Relaxed structures: Ti2Pd3In

In Ti2Pd3In, one Ti atom in 12 (next to 3 In, 8 Pd and 3 Ti) was replaced by Sc or Zr. All runs used one cell of 36 atoms, in which the atoms and the lattice relaxed.

Ti2Pd3In (P-3m1), relaxed in GAM (VASP):
{"group": "P-3m1", "cell": {"a": 4.563, "c": 11.264}, "sites": [["In", "2d", "1/3", "2/3", 0.6686], ["Pd", "2c", 0, 0, 0.2431], ["Pd", "2d", "1/3", "2/3", 0.4184], ["Pd", "2d", "1/3", "2/3", 0.9227], ["Ti", "1a", 0, 0, 0], ["Ti", "1b", 0, 0, 0.5], ["Ti", "2d", "1/3", "2/3", 0.1652]]}

Ti2Pd3In (P-3m1), relaxed in r2SCAN+SOC (our DFT code):
{"group": "P-3m1", "cell": {"a": 4.494, "c": 11.178}, "sites": [["In", "2d", "1/3", "2/3", 0.6724], ["Pd", "2c", 0, 0, 0.2316], ["Pd", "2d", "1/3", "2/3", 0.426], ["Pd", "2d", "1/3", "2/3", 0.9388], ["Ti", "1a", 0, 0, 0], ["Ti", "1b", 0, 0, 0.5], ["Ti", "2d", "1/3", "2/3", 0.1735]]}

Sc substituting for Ti (next to 3 In, 8 Pd and 3 Ti) in Ti2Pd3In (P-3m1), 1 in 12, relaxed in r2SCAN (our DFT code):
{"group": "P31m", "cell": {"a": 7.803, "c": 11.203}, "sites": [["In", "1a", 0, 0, 0.6764], ["In", "2b", "1/3", "2/3", 0.6691], ["In", "3c", 0, 0.3247, 0.3297], ["Pd", "1a", 0, 0, 0.4359], ["Pd", "1a", 0, 0, 0.9334], ["Pd", "2b", "1/3", "2/3", 0.4203], ["Pd", "2b", "1/3", "2/3", 0.9329], ["Pd", "3c", 0, 0.3326, 0.575], ["Pd", "3c", 0, 0.34, 0.0579], ["Pd", "3c", 0, 0.6479, 0.2385], ["Pd", "3c", 0, 0.6638, 0.7709], ["Sc", "1a", 0, 0, 0.1748], ["Ti", "2b", "1/3", "2/3", 0.1695], ["Ti", "3c", 0, 0.3333, 0.8253], ["Ti", "3c", 0, 0.6647, 0.5002], ["Ti", "3c", 0, 0.6678, 0.0012]]}

Sc substituting for Ti (next to 3 In, 8 Pd and 3 Ti) in Ti2Pd3In (P-3m1), 1 in 12, relaxed in PBEsol (our DFT code):
{"group": "P31m", "cell": {"a": 7.751, "c": 11.117}, "sites": [["In", "1a", 0, 0, 0.6773], ["In", "2b", "1/3", "2/3", 0.6689], ["In", "3c", 0, 0.676, 0.3291], ["Pd", "1a", 0, 0, 0.4362], ["Pd", "1a", 0, 0, 0.9343], ["Pd", "2b", "1/3", "2/3", 0.4197], ["Pd", "2b", "1/3", "2/3", 0.932], ["Pd", "3c", 0, 0.3369, 0.7703], ["Pd", "3c", 0, 0.3519, 0.2393], ["Pd", "3c", 0, 0.6582, 0.0587], ["Pd", "3c", 0, 0.6679, 0.5748], ["Sc", "1a", 0, 0, 0.1751], ["Ti", "2b", "1/3", "2/3", 0.1694], ["Ti", "3c", 0, 0.3314, 0.0012], ["Ti", "3c", 0, 0.3357, 0.5004], ["Ti", "3c", 0, 0.6671, 0.8251]]}

Sc substituting for Ti (next to 3 In, 8 Pd and 3 Ti) in Ti2Pd3In (P-3m1), 1 in 12, relaxed in GAM (VASP):
{"group": "P31m", "cell": {"a": 7.925, "c": 11.296}, "sites": [["In", "1a", 0, 0, 0.3288], ["In", "2b", "1/3", "2/3", 0.3321], ["In", "3c", 0, 0.669, 0.6672], ["Pd", "1a", 0, 0, 0.0778], ["Pd", "1a", 0, 0, 0.5746], ["Pd", "2b", "1/3", "2/3", 0.0774], ["Pd", "2b", "1/3", "2/3", 0.5824], ["Pd", "3c", 0, 0.3346, 0.2442], ["Pd", "3c", 0, 0.3412, 0.7569], ["Pd", "3c", 0, 0.6614, 0.9237], ["Pd", "3c", 0, 0.6677, 0.418], ["Sc", "1a", 0, 0, 0.8309], ["Ti", "2b", "1/3", "2/3", 0.8351], ["Ti", "3c", 0, 0.3343, 0.0024], ["Ti", "3c", 0, 0.3347, 0.4998], ["Ti", "3c", 0, 0.6674, 0.1658]]}

Sc substituting for Ti (next to 3 In, 8 Pd and 3 Ti) in Ti2Pd3In (P-3m1), 1 in 12, relaxed in r2SCAN+SOC (our DFT code):
{"group": "P31m", "cell": {"a": 7.801, "c": 11.204}, "sites": [["In", "1a", 0, 0, 0.3235], ["In", "2b", "1/3", "2/3", 0.331], ["In", "3c", 0, 0.3243, 0.6704], ["Pd", "1a", 0, 0, 0.0666], ["Pd", "1a", 0, 0, 0.5639], ["Pd", "2b", "1/3", "2/3", 0.0674], ["Pd", "2b", "1/3", "2/3", 0.5797], ["Pd", "3c", 0, 0.3326, 0.4252], ["Pd", "3c", 0, 0.3403, 0.9424], ["Pd", "3c", 0, 0.6474, 0.7609], ["Pd", "3c", 0, 0.6638, 0.2288], ["Sc", "1a", 0, 0, 0.8252], ["Ti", "2b", "1/3", "2/3", 0.8307], ["Ti", "3c", 0, 0.3332, 0.1749], ["Ti", "3c", 0, 0.6646, 0.4998], ["Ti", "3c", 0, 0.6679, 0.9986]]}

Sc substituting for Ti (next to 3 In, 8 Pd and 3 Ti) in Ti2Pd3In (P-3m1), 1 in 12, relaxed in HSE06 (our DFT code):
{"group": "P31m", "cell": {"a": 7.794, "c": 11.198}, "sites": [["In", "1a", 0, 0, 0.6764], ["In", "2b", "1/3", "2/3", 0.6684], ["In", "3c", 0, 0.6753, 0.3304], ["Pd", "1a", 0, 0, 0.436], ["Pd", "1a", 0, 0, 0.9336], ["Pd", "2b", "1/3", "2/3", 0.4194], ["Pd", "2b", "1/3", "2/3", 0.9322], ["Pd", "3c", 0, 0.3366, 0.7694], ["Pd", "3c", 0, 0.3526, 0.24], ["Pd", "3c", 0, 0.6592, 0.0582], ["Pd", "3c", 0, 0.6672, 0.5759], ["Sc", "1a", 0, 0, 0.1738], ["Ti", "2b", "1/3", "2/3", 0.1674], ["Ti", "3c", 0, 0.3327, 0.0006], ["Ti", "3c", 0, 0.3355, 0.4997], ["Ti", "3c", 0, 0.6668, 0.8276]]}

Zr substituting for Ti (next to 3 In, 8 Pd and 3 Ti) in Ti2Pd3In (P-3m1), 1 in 12, relaxed in r2SCAN (our DFT code):
{"group": "P31m", "cell": {"a": 7.805, "c": 11.239}, "sites": [["In", "1a", 0, 0, 0.6766], ["In", "2b", "1/3", "2/3", 0.6697], ["In", "3c", 0, 0.6727, 0.3309], ["Pd", "1a", 0, 0, 0.4363], ["Pd", "1a", 0, 0, 0.9335], ["Pd", "2b", "1/3", "2/3", 0.4223], ["Pd", "2b", "1/3", "2/3", 0.933], ["Pd", "3c", 0, 0.3367, 0.771], ["Pd", "3c", 0, 0.3499, 0.2372], ["Pd", "3c", 0, 0.6645, 0.0553], ["Pd", "3c", 0, 0.6679, 0.5754], ["Ti", "2b", "1/3", "2/3", 0.1697], ["Ti", "3c", 0, 0.3345, 0.0007], ["Ti", "3c", 0, 0.3348, 0.501], ["Ti", "3c", 0, 0.6677, 0.8246], ["Zr", "1a", 0, 0, 0.1758]]}

Zr substituting for Ti (next to 3 In, 8 Pd and 3 Ti) in Ti2Pd3In (P-3m1), 1 in 12, relaxed in PBEsol (our DFT code):
{"group": "P31m", "cell": {"a": 7.75, "c": 11.154}, "sites": [["In", "1a", 0, 0, 0.6773], ["In", "2b", "1/3", "2/3", 0.669], ["In", "3c", 0, 0.3253, 0.3302], ["Pd", "1a", 0, 0, 0.4368], ["Pd", "1a", 0, 0, 0.9329], ["Pd", "2b", "1/3", "2/3", 0.4206], ["Pd", "2b", "1/3", "2/3", 0.9306], ["Pd", "3c", 0, 0.3317, 0.5751], ["Pd", "3c", 0, 0.3373, 0.0555], ["Pd", "3c", 0, 0.6489, 0.2406], ["Pd", "3c", 0, 0.6628, 0.7713], ["Ti", "2b", "1/3", "2/3", 0.1689], ["Ti", "3c", 0, 0.332, 0.8243], ["Ti", "3c", 0, 0.6646, 0.5012], ["Ti", "3c", 0, 0.666, 0.0017], ["Zr", "1a", 0, 0, 0.1751]]}

Zr substituting for Ti (next to 3 In, 8 Pd and 3 Ti) in Ti2Pd3In (P-3m1), 1 in 12, relaxed in GAM (VASP):
{"group": "P31m", "cell": {"a": 7.927, "c": 11.309}, "sites": [["In", "1a", 0, 0, 0.665], ["In", "2b", "1/3", "2/3", 0.6699], ["In", "3c", 0, 0.3317, 0.3332], ["Pd", "1a", 0, 0, 0.4199], ["Pd", "1a", 0, 0, 0.9112], ["Pd", "2b", "1/3", "2/3", 0.4197], ["Pd", "2b", "1/3", "2/3", 0.9245], ["Pd", "3c", 0, 0.3347, 0.5825], ["Pd", "3c", 0, 0.3459, 0.0775], ["Pd", "3c", 0, 0.6603, 0.2447], ["Pd", "3c", 0, 0.6685, 0.7557], ["Ti", "2b", "1/3", "2/3", 0.1669], ["Ti", "3c", 0, 0.3353, 0.8351], ["Ti", "3c", 0, 0.6663, 0.5006], ["Ti", "3c", 0, 0.6694, 0.9975], ["Zr", "1a", 0, 0, 0.1618]]}

Zr substituting for Ti (next to 3 In, 8 Pd and 3 Ti) in Ti2Pd3In (P-3m1), 1 in 12, relaxed in r2SCAN+SOC (our DFT code):
{"group": "P31m", "cell": {"a": 7.803, "c": 11.239}, "sites": [["In", "1a", 0, 0, 0.6767], ["In", "2b", "1/3", "2/3", 0.6696], ["In", "3c", 0, 0.327, 0.3309], ["Pd", "1a", 0, 0, 0.4366], ["Pd", "1a", 0, 0, 0.9337], ["Pd", "2b", "1/3", "2/3", 0.4222], ["Pd", "2b", "1/3", "2/3", 0.9328], ["Pd", "3c", 0, 0.332, 0.5753], ["Pd", "3c", 0, 0.3358, 0.0552], ["Pd", "3c", 0, 0.6497, 0.2376], ["Pd", "3c", 0, 0.6631, 0.771], ["Ti", "2b", "1/3", "2/3", 0.1696], ["Ti", "3c", 0, 0.3322, 0.8246], ["Ti", "3c", 0, 0.6652, 0.501], ["Ti", "3c", 0, 0.6655, 0.0008], ["Zr", "1a", 0, 0, 0.1758]]}

Zr substituting for Ti (next to 3 In, 8 Pd and 3 Ti) in Ti2Pd3In (P-3m1), 1 in 12, relaxed in HSE06 (our DFT code):
{"group": "P31m", "cell": {"a": 7.794, "c": 11.236}, "sites": [["In", "1a", 0, 0, 0.3224], ["In", "2b", "1/3", "2/3", 0.3317], ["In", "3c", 0, 0.3267, 0.6685], ["Pd", "1a", 0, 0, 0.0643], ["Pd", "1a", 0, 0, 0.5625], ["Pd", "2b", "1/3", "2/3", 0.0685], ["Pd", "2b", "1/3", "2/3", 0.5793], ["Pd", "3c", 0, 0.3317, 0.4239], ["Pd", "3c", 0, 0.3348, 0.9446], ["Pd", "3c", 0, 0.6498, 0.7612], ["Pd", "3c", 0, 0.6615, 0.2306], ["Ti", "2b", "1/3", "2/3", 0.8331], ["Ti", "3c", 0, 0.3312, 0.173], ["Ti", "3c", 0, 0.6648, 0.4993], ["Ti", "3c", 0, 0.6652, 0.9994], ["Zr", "1a", 0, 0, 0.8246]]}
